Computed properties of GaAsO4 (I-4)

GaAsO4 was built from GaVO4 (I-4; itself a constructed crystal) by replacing V by As.

Method
The geometry is from PBEsol (VASP, 520 eV cutoff) under symmetry constraints. Single-point runs followed with the hybrid HSE06 (our DFT code).

Computing times, on virtual CPUs of a shared AMD EPYC server
Method | k-points | One run
PBEsol (VASP) | 7×7×7 | not given
r2SCAN (our DFT code) | 7×7×7 | 20 s on 1 CPU
TASK (VASP) | 7×7×7 | not given
HISS (our DFT code) | 4×4×4 | 32 s on 1 CPU
HSE06 (our DFT code) | 4×4×4 | 29 s on 1 CPU
HSE06+BSE (VASP) | 6×6×6 | not given
One run is the wall time to compute the 6-atom cell from scratch, at fixed geometry with those k-points, plus any analysis of its bands, orbitals and charges, which differs between methods. The time of a method with +BSE in its name includes its semilocal bands and screening, but not the run whose gap it borrows.

For the thermal conductivity, force constants were fitted to randomly displaced supercells, with k-meshes of their own, for the phonons' Boltzmann equation with three-phonon, four-phonon and isotope scattering. The crystal is perfect, ordered and at its 0 K volume, and conduction and scattering by electrons are left out. With PBEsol, half of about 90 measured crystals came within a fifth and nine in ten within a factor of 1.7, not counting the softest and most anharmonic, for which no value is given. Where vibrations are sensitive to thermal motion, as here, PBEsol has typically come out a sixth too low. A learned potential lacks long-range dipole forces, and is typically 10 to 25% from DFT.

Structure
data_GaAsO4
_symmetry_space_group_name_H-M 'I-4'
_symmetry_Int_Tables_number 82
_cell_length_a 5.109
_cell_length_b 5.109
_cell_length_c 7.519
_cell_angle_alpha 90
_cell_angle_beta 90
_cell_angle_gamma 90
loop_
_atom_site_label
_atom_site_fract_x
_atom_site_fract_y
_atom_site_fract_z
O1 0.3454 0.2346 0.3729
As1 0.5 0 0.25
Ga1 0 0 0

Stability
At 0 K, PBEsol finds no imaginary vibration at the zone centre.

Properties
Property | PBEsol | HSE06
Band gap (eV) | 3.53 | 5.46
Formation energy (eV/atom) | −1.539 | n/a
Volume per atom (Å³) | 16.36 | n/a
Mean lattice thermal conductivity at 300 K (W/(m K)) | 5.64 | n/a

In PBEsol the gap is indirect; the valence edge is mainly O p. The machine-learned potential PET-OMat-S disagrees on the mean lattice thermal conductivity at 300 K, giving 10.53 W/(m K). Excitons were added by the Bethe-Salpeter equation (HSE06+BSE, in VASP), on PBEsol bands moved rigidly to the gap of HSE06. In tests, such excitons' binding energies lay up to 35% above those of published calculations. The ions are held still. In a polar crystal their screening weakens the real binding, at times severalfold if it is well under 1 eV. The equation's k-mesh and limited bands can put its refractive index 5% off, or 10% near the absorption edge. HSE06's gap is often 1 to 3 eV too narrow in a wide-gap crystal, and about 1 eV in a thin film, which puts the excitons too low by as much, and an index up to 15% too high. In HSE06+BSE, the lowest direct exciton's binding energy is 1.49 eV, the lowest bright exciton's energy is 4.32 eV and the mean refractive index at 589 nm is 1.78. The binding energy counts from the smallest direct gap, and that exciton is bright.

Experiment
A sample of this composition has been made, with a cell that fits P3121 (quoted by Labéguerie et al., 2010).